Relaxed structures: ThCu4Al8

In ThCu4Al8, every Cu atom was replaced by Fe, Ni or Pd. Each began in the structure of ThCu4Al8, and the atoms and the lattice relaxed within its symmetry.

ThCu4Al8 (I4/mmm), relaxed in PBEsol:
{"group": "I4/mmm", "cell": {"a": 8.832, "c": 5.111}, "sites": [["Al", "8i", 0, 0.3491, 0], ["Al", "8j", 0, 0.2202, 0.5], ["Cu", "8f", 0.25, 0.25, 0.25], ["Th", "2a", 0, 0, 0]]}

ThCu4Al8 (I4/mmm), relaxed in r2SCAN:
{"group": "I4/mmm", "cell": {"a": 8.852, "c": 5.118}, "sites": [["Al", "8i", 0, 0.3504, 0], ["Al", "8j", 0, 0.2216, 0.5], ["Cu", "8f", 0.25, 0.25, 0.25], ["Th", "2a", 0, 0, 0]]}

ThFe4Al8 (I4/mmm), spin-polarized, relaxed in PBEsol:
{"group": "I4/mmm", "cell": {"a": 8.711, "c": 4.988}, "sites": [["Al", "8i", 0, 0.3449, 0], ["Al", "8j", 0, 0.2231, 0.5], ["Fe", "8f", 0.25, 0.25, 0.25], ["Th", "2a", 0, 0, 0]]}

ThFe4Al8 (I4/mmm), spin-polarized, relaxed in r2SCAN (doubtful):
{"group": "I4/mmm", "cell": {"a": 8.83, "c": 4.999}, "sites": [["Al", "8i", 0, 0.3467, 0], ["Al", "8j", 0, 0.2262, 0.5], ["Fe", "8f", 0.25, 0.25, 0.25], ["Th", "2a", 0, 0, 0]]}

ThNi4Al8 (I4/mmm), relaxed in r2SCAN:
{"group": "I4/mmm", "cell": {"a": 8.653, "c": 5.068}, "sites": [["Al", "8i", 0, 0.3471, 0], ["Al", "8j", 0, 0.2247, 0.5], ["Ni", "8f", 0.25, 0.25, 0.25], ["Th", "2a", 0, 0, 0]]}

ThPd4Al8 (I4/mmm), held on the lattice of ThCu4Al8, relaxed in PBEsol:
{"group": "I4/mmm", "cell": {"a": 8.832, "c": 5.111}, "sites": [["Al", "8i", 0, 0.3508, 0], ["Al", "8j", 0, 0.2211, 0.5], ["Pd", "8f", 0.25, 0.25, 0.25], ["Th", "2a", 0, 0, 0]]}

ThPd4Al8 (I4/mmm), held on the lattice of ThCu4Al8, relaxed in r2SCAN:
{"group": "I4/mmm", "cell": {"a": 8.853, "c": 5.118}, "sites": [["Al", "8i", 0, 0.3518, 0], ["Al", "8j", 0, 0.2222, 0.5], ["Pd", "8f", 0.25, 0.25, 0.25], ["Th", "2a", 0, 0, 0]]}
